Relaxed structures: C18H16S2

In C18H16S2, every S atom was replaced by O, Se or Te. Each began in the structure of C18H16S2, and the atoms and the lattice relaxed within its symmetry.

C18H16S2 (P21/c), relaxed in rVV10:
{"group": "P2_1/c", "cell": {"a": 12.116, "b": 7.86, "c": 7.764, "beta": 108.54}, "sites": [["C", "4e", 0.0552, 0.6581, 0.3565], ["C", "4e", 0.1733, 0.5683, 0.4334], ["C", "4e", 0.1854, 0.035, 0.6282], ["C", "4e", 0.2382, 0.5466, 0.2972], ["C", "4e", 0.245, 0.062, 0.5042], ["C", "4e", 0.3533, 0.6031, 0.3396], ["C", "4e", 0.3617, 0.0089, 0.5477], ["C", "4e", 0.4143, 0.5748, 0.2168], ["C", "4e", 0.445, 0.0316, 0.4539], ["H", "4e", 0.0042, 0.0868, 0.2571], ["H", "4e", 0.013, 0.6709, 0.4619], ["H", "4e", 0.0664, 0.7138, 0.8076], ["H", "4e", 0.0957, 0.0791, 0.595], ["H", "4e", 0.1597, 0.0583, 0.9852], ["H", "4e", 0.2035, 0.1277, 0.376], ["H", "4e", 0.2284, 0.6396, 0.5515], ["H", "4e", 0.3957, 0.6645, 0.4696], ["S", "4e", 0.4385, 0.1257, 0.2475]]}

C18H16O2 (P21/c), relaxed in r2SCAN+D3(BJ):
{"group": "P2_1/c", "cell": {"a": 11.836, "b": 7.61, "c": 7.296, "beta": 106.62}, "sites": [["C", "4e", 0.0702, 0.6543, 0.6951], ["C", "4e", 0.1888, 0.5607, 0.7342], ["C", "4e", 0.191, 0.0501, 0.5619], ["C", "4e", 0.2445, 0.0829, 0.7539], ["C", "4e", 0.2499, 0.5332, 0.9435], ["C", "4e", 0.3614, 0.0311, 0.8325], ["C", "4e", 0.3666, 0.5868, 0.0209], ["C", "4e", 0.4195, 0.5544, 0.2121], ["C", "4e", 0.4501, 0.0383, 0.0104], ["H", "4e", 0.0087, 0.5815, 0.7528], ["H", "4e", 0.0297, 0.6691, "13/24"], ["H", "4e", 0.0817, 0.715, 0.2589], ["H", "4e", 0.1003, 0.0908, 0.5002], ["H", "4e", 0.1754, 0.0675, 0.1628], ["H", "4e", 0.1978, 0.1489, 0.8416], ["H", "4e", 0.2466, 0.6348, 0.6698], ["H", "4e", 0.4146, 0.6497, 0.9332], ["O", "4e", 0.4652, 0.0981, 0.1919]]}

C18H16Se2 (P21/c), relaxed in r2SCAN+D3(BJ):
{"group": "P2_1/c", "cell": {"a": 12.126, "b": 8.148, "c": 7.842, "beta": 107.45}, "sites": [["C", "4e", 0.0509, 0.67, 0.3464], ["C", "4e", 0.166, 0.5813, 0.4239], ["C", "4e", 0.1843, 0.0211, 0.6287], ["C", "4e", 0.2336, 0.5588, 0.2929], ["C", "4e", 0.2467, 0.0494, 0.51], ["C", "4e", 0.3475, 0.6127, 0.3354], ["C", "4e", 0.3624, 0.5003, 0.0539], ["C", "4e", 0.4109, 0.5829, 0.2179], ["C", "4e", 0.4447, 0.0277, 0.46], ["H", "4e", 0.0059, 0.1033, 0.2668], ["H", "4e", 0.006, 0.6825, 0.4472], ["H", "4e", 0.0647, 0.7073, 0.8008], ["H", "4e", 0.0956, 0.0633, 0.5953], ["H", "4e", 0.1497, 0.0398, 0.9727], ["H", "4e", 0.2079, 0.114, 0.3854], ["H", "4e", 0.219, 0.6484, 0.5403], ["H", "4e", 0.3869, 0.6733, 0.462], ["Se", "4e", 0.4314, 0.1345, 0.2425]]}

C18H16Se2 (P21/c), relaxed in rVV10:
{"group": "P2_1/c", "cell": {"a": 12.144, "b": 8.166, "c": 7.811, "beta": 107.93}, "sites": [["C", "4e", 0.0483, 0.6695, 0.3465], ["C", "4e", 0.1642, 0.5801, 0.4258], ["C", "4e", 0.1827, 0.0231, 0.6278], ["C", "4e", 0.232, 0.5578, 0.294], ["C", "4e", 0.2454, 0.0507, 0.5084], ["C", "4e", 0.3466, 0.613, 0.3378], ["C", "4e", 0.3617, 0.5002, 0.0538], ["C", "4e", 0.4103, 0.5836, 0.2197], ["C", "4e", 0.4443, 0.0278, 0.4597], ["H", "4e", 0.003, 0.682, 0.4479], ["H", "4e", 0.0092, 0.1027, 0.2686], ["H", "4e", 0.0622, 0.7071, 0.8007], ["H", "4e", 0.0935, 0.0663, 0.5931], ["H", "4e", 0.1476, 0.0415, 0.9749], ["H", "4e", 0.2063, 0.1158, 0.3821], ["H", "4e", 0.2177, 0.6471, 0.5444], ["H", "4e", 0.3861, 0.6742, 0.466], ["Se", "4e", 0.4298, 0.1371, 0.2383]]}
